Relaxed structures: Cd2SeTe

In Cd2SeTe, one Te atom in 9 was replaced by As or Bi. All runs used one cell of 36 atoms, in which the atoms and the lattice relaxed.

Bi substituting for Te in Cd2SeTe (P3m1), 1 in 9, spin-polarized, relaxed in PBEsol (VASP):
{"group": "R3m", "cell": {"a": 13.284, "c": 22.092}, "sites": [["Bi", "3a", 0, 0, 0.286], ["Cd", "3a", 0, 0, 0.158], ["Cd", "3a", 0, 0, 0.4968], ["Cd", "3a", 0, 0, 0.8279], ["Cd", "9b", 0.1095, 0.2191, 0.3436], ["Cd", "9b", 0.1098, 0.5549, 0.6702], ["Cd", "9b", 0.1102, 0.5551, 0.3398], ["Cd", "18c", 0.0004, 0.3315, 0.162], ["Se", "9b", 0.1099, 0.555, 0.7894], ["Se", "9b", 0.1101, 0.5551, 0.1289], ["Se", "9b", 0.1104, 0.5552, 0.4592], ["Te", "3a", 0, 0, 0.6249], ["Te", "3a", 0, 0, 0.9558], ["Te", "18c", 0.0008, 0.3364, 0.9568]]}
